Crystal record: K2AlInSb2 (P21/m)

K2AlInSb2 was built from KInSb (C2/m) by making a 4 + 4 superlattice of In and Al (100) planes (on the ordered crystal's own axes).

Our DFT code relaxed the cell in HSE06, with our DFT code's soft PAW datasets, plane waves to 420 eV, Gaussian smearing of 0.02 eV. A copy was also relaxed with r2SCAN (our DFT code) and the machine-learned potential PET-OMAD-S.

Computing times, on virtual CPUs of a shared AMD EPYC server
Method | k-points | One run
HSE06 (our DFT code) | 4×3×1 | 2.7 min on 4 CPUs
r2SCAN (our DFT code) | 4×3×1 | 90 s on 2 CPUs
TPSS (VASP) | 4×3×1 | not given
PET-OMAD-S | n/a | under 1 s on 1 CPU
One run is the wall time to compute the 24-atom cell from scratch, at fixed geometry with those k-points, plus any analysis of its bands, orbitals and charges, which differs between methods.

Spin-orbit coupling is left out of the properties listed below, though the crystal holds Sb.

Band gap (eV): HSE06 gives 0.65, r2SCAN gives 0.48
Formation energy (eV/atom): HSE06 gives −0.407, r2SCAN gives −0.457, PET-OMAD-S gives −0.322
Volume per atom (Å³): HSE06 gives 34.93, r2SCAN gives 34.83, PET-OMAD-S gives 33.79
Bulk modulus (GPa): PET-OMAD-S gives 22

In HSE06 the gap is indirect. SG4 typically makes a semiconductor's gap 1.2 eV too narrow. SG4 in the program VASP disagrees on the band gap, giving 0.18 eV. PBEsol in our DFT code disagrees on the band gap, giving 0.19 eV.

At 0 K, PET-OMAD-S finds no imaginary vibration in a supercell of 48 atoms.

Monoclinic, P21/m (No. 11), with a = 8.133 Å, b = 4.597 Å, c = 22.745 Å, β = 99.6°
K 2e (0.314, 1/4, 0.1919), 2e (0.339, 1/4, 0.6812), 2e (0.676, 1/4, 0.0677), 2e (0.673, 1/4, 0.5590)
Al 2e (0.029, 1/4, 0.3213), 2e (0.043, 3/4, 0.5665)
In 2e (0.055, 1/4, 0.8137), 2e (0.042, 3/4, 0.0680)
Sb 2e (0.771, 1/4, 0.2220), 2e (0.198, 3/4, 0.2938), 2e (0.227, 1/4, 0.0374), 2e (0.201, 1/4, 0.5348)